Relaxed structures: InAl3N4

One point defect at a time was put into InAl3N4: N vacancy (site 1 of 8); Al vacancy (site 5 of 6); In vacancy (site 2 of 2). The perfect cell has 48 atoms. Its lattice was held, and the atoms relaxed.

A neutral N vacancy (site 1 of 8) in InAl3N4 (P3m1), 48-atom cell, spin-polarized, relaxed in PBEsol (Quantum ESPRESSO):
{"group": "P31m", "cell": {"a": 5.553, "c": 20.916}, "sites": [["Al", "1a", 0, 0, 0.3707], ["Al", "1a", 0, 0, 0.6363], ["Al", "1a", 0, 0, 0.8721], ["Al", "2b", "1/3", "2/3", 0.3704], ["Al", "2b", "1/3", "2/3", 0.6362], ["Al", "2b", "1/3", "2/3", 0.8736], ["Al", "3c", 0, 0.3277, 0.9914], ["Al", "3c", 0, 0.334, 0.7547], ["Al", "3c", 0, 0.3522, 0.2517], ["In", "1a", 0, 0, 0.1376], ["In", "2b", "1/3", "2/3", 0.1191], ["In", "3c", 0, 0.3335, 0.5045], ["N", "1a", 0, 0, 0.4597], ["N", "1a", 0, 0, 0.7271], ["N", "1a", 0, 0, 0.9619], ["N", "2b", "1/3", "2/3", 0.2246], ["N", "2b", "1/3", "2/3", 0.4593], ["N", "2b", "1/3", "2/3", 0.7268], ["N", "2b", "1/3", "2/3", 0.9646], ["N", "3c", 0, 0.3162, 0.0813], ["N", "3c", 0, 0.3309, 0.3415], ["N", "3c", 0, 0.3333, 0.6089], ["N", "3c", 0, 0.3344, 0.8453]]}

A neutral Al vacancy (site 5 of 6) in InAl3N4 (P3m1), 48-atom cell, spin-polarized, relaxed in PBEsol (Quantum ESPRESSO):
{"group": "P31m", "cell": {"a": 5.553, "c": 20.916}, "sites": [["Al", "1a", 0, 0, 0.3714], ["Al", "1a", 0, 0, 0.6364], ["Al", "2b", "1/3", "2/3", 0.3715], ["Al", "2b", "1/3", "2/3", 0.6348], ["Al", "2b", "1/3", "2/3", 0.8747], ["Al", "3c", 0, 0.333, 0.2542], ["Al", "3c", 0, 0.3358, 0.7533], ["Al", "3c", 0, 0.3368, 0.9898], ["In", "1a", 0, 0, 0.1229], ["In", "2b", "1/3", "2/3", 0.1239], ["In", "3c", 0, 0.3327, 0.5047], ["N", "1a", 0, 0, 0.227], ["N", "1a", 0, 0, 0.4605], ["N", "1a", 0, 0, 0.7273], ["N", "1a", 0, 0, 0.9731], ["N", "2b", "1/3", "2/3", 0.2275], ["N", "2b", "1/3", "2/3", 0.4608], ["N", "2b", "1/3", "2/3", 0.7239], ["N", "2b", "1/3", "2/3", 0.9646], ["N", "3c", 0, 0.3321, 0.6078], ["N", "3c", 0, 0.3333, 0.3442], ["N", "3c", 0, 0.3349, 0.0802], ["N", "3c", 0, 0.3892, 0.8413]]}

A neutral In vacancy (site 2 of 2) in InAl3N4 (P3m1), 48-atom cell, spin-polarized, relaxed in PBEsol (Quantum ESPRESSO):
{"group": "P31m", "cell": {"a": 5.553, "c": 20.916}, "sites": [["Al", "1a", 0, 0, 0.2529], ["Al", "1a", 0, 0, 0.7519], ["Al", "1a", 0, 0, 0.9881], ["Al", "2b", "1/3", "2/3", 0.2537], ["Al", "2b", "1/3", "2/3", 0.7543], ["Al", "2b", "1/3", "2/3", 0.9878], ["Al", "3c", 0, 0.6678, 0.8708], ["Al", "3c", 0, 0.668, 0.6366], ["Al", "3c", 0, 0.6706, 0.3717], ["In", "2b", "1/3", "2/3", 0.5076], ["In", "3c", 0, 0.6663, 0.1222], ["N", "1a", 0, 0, 0.0785], ["N", "1a", 0, 0, 0.3428], ["N", "1a", 0, 0, 0.6193], ["N", "1a", 0, 0, 0.8438], ["N", "2b", "1/3", "2/3", 0.0782], ["N", "2b", "1/3", "2/3", 0.3441], ["N", "2b", "1/3", "2/3", 0.6102], ["N", "2b", "1/3", "2/3", 0.8452], ["N", "3c", 0, 0.663, 0.7282], ["N", "3c", 0, 0.6662, 0.2261], ["N", "3c", 0, 0.6672, 0.9618], ["N", "3c", 0, 0.6683, 0.4612]]}
